Computed properties of CdHg3Br8 (Pmm2)

CdHg3Br8 was built from CdHg3I8 (Pmm2; itself made from HgI2 by substitution) by replacing I by Br.

We optimised the atoms and lattice with plane-wave PBE+D3(BJ) in VASP, keeping the symmetry. We then ran the hybrid HSE06@PBE (GPAW) on the result. For comparison we relaxed it with the machine-learned potential MACE-MPA-0+D3(BJ).

Computing times, on virtual CPUs of a shared server
Method | k-points | One run
PBE+D3(BJ) (VASP) | 6×3×2 | not given
GLLB-SC (GPAW) | 6×3×2 | 2.8 min on 2 CPUs
HSE06@PBE (GPAW) | 3×2×1 | 68 s on 4 CPUs
MACE-MPA-0+D3(BJ) | n/a | under 1 s on 1 CPU
One run is the wall time to compute the 12-atom cell from scratch, at fixed geometry with those k-points, plus any analysis of its bands, orbitals and charges, which differs between methods.

Spin-orbit coupling is left out of the properties listed below, though the crystal holds Hg. The formation energy's elemental references include the Br2 molecule.

The crystal is orthorhombic (Pmm2). Its primitive cell in POSCAR format:
CdHg3Br8
1.0
4.1825 0 0
0 8.3586 0
0 0 11.3964
Cd Br Hg
1 8 3
Direct
0 0.5 0.4995
0.5 0 0.1451
0.5 0 0.6461
0 0.2518 0.3571
0 0.2507 0.8547
0.5 0.5 0.1453
0.5 0.5 0.6398
0 0.7482 0.3571
0 0.7493 0.8547
0 0 0.5009
0.5 0.2498 0.9998
0.5 0.7502 0.9998

Property | Method and value
Band gap (eV) | PBE+D3(BJ) gives 1.47, HSE06@PBE gives 2.55
Formation energy (eV/atom) | PBE+D3(BJ) gives −0.716, MACE-MPA-0+D3(BJ) gives −0.796
Volume per atom (Å³) | PBE+D3(BJ) gives 33.20, MACE-MPA-0+D3(BJ) gives 33.32
Harmonic-mean electron mass (m_e) | PBE+D3(BJ) gives 0.258
Harmonic-mean hole mass (m_e) | PBE+D3(BJ) gives 0.66

In PBE+D3(BJ) the gap is direct; the valence edge is mainly Br p; the conduction edge is mainly Hg s and Br p. Local-orbital LDA in the program SIESTA disagrees on the volume per atom, giving 30.44 Å³.

At 0 K, MACE-MPA-0+D3(BJ) finds a vibration that is very soft or unstable.